Ca3Zn2Ge4 (C2/m)

The starting structure is a calculated one from the Alexandria database (agm003337638).

r2SCAN: meta-GGA DFT (our DFT code), gave the structure
PBEsol: plane-wave DFT (our DFT code), relaxed for itself
PET-OMAD-S: machine-learned potential, relaxed for itself
r2SCAN+D3(BJ): meta-GGA DFT (our DFT code), relaxed for itself

Computing times, on virtual CPUs of a shared AMD EPYC server
Method | k-points | One run
r2SCAN (our DFT code) | 8×8×4 | 1.7 min on 1 CPU
r2SCAN (GPAW) | 8×8×4 | not given
PBEsol (our DFT code) | 8×8×4 | 56 s on 1 CPU
r2SCAN+D3(BJ) (our DFT code) | 8×8×4 | 70 s on 1 CPU
HSE06 (our DFT code) | 8×8×4 | 77 s on 8 CPUs
HISS (our DFT code) | 8×8×4 | 71 s on 8 CPUs
PET-OMAD-S | n/a | under 1 s on 1 CPU
One run is the wall time to compute the 9-atom cell from scratch, at fixed geometry with those k-points, plus any analysis of its bands, orbitals and charges, which differs between methods.

The density of states is a broadened average over interpolated bands, and can be 20% or more from the value at the Fermi level itself.

The crystal is monoclinic (C2/m). Its primitive cell in extended XYZ format, in Å:
9
Lattice="5.5986 -2.1104 0.0153 5.5986 2.1104 0.0153 -2.0109 0 8.0496" pbc="T T T"
Ca 0 0 0
Ca 3.688 0 2.434
Ca 5.498 0 5.646
Zn 2.157 0 5.104
Zn 7.03 0 2.976
Ge 0.076 0 3.236
Ge 9.11 0 4.844
Ge 1.39 0 7.542
Ge 7.796 0 0.538

At 0 K, PBEsol finds no imaginary vibration at the zone centre.

Property | r2SCAN | PBEsol | PET-OMAD-S | r2SCAN+D3(BJ)
Formation energy (eV/atom) | −0.556 | −0.531 | −0.541 | −0.582
Volume per atom (Å³) | 21.15 | 20.62 | 20.60 | 20.70
Bulk modulus (GPa) | n/a | 59 | 57 | n/a
Density of states at E_F (states/eV per atom) | 0.18 | 0.21 | n/a | 0.18
Shear modulus (GPa) | n/a | 39 | 37 | n/a
Debye temperature from elasticity (K) | n/a | 342 | 333 | n/a
Highest phonon at Γ (cm⁻¹) | n/a | 238 | 238 | n/a

It has no band gap in r2SCAN. It has none in HSE06 or HISS either.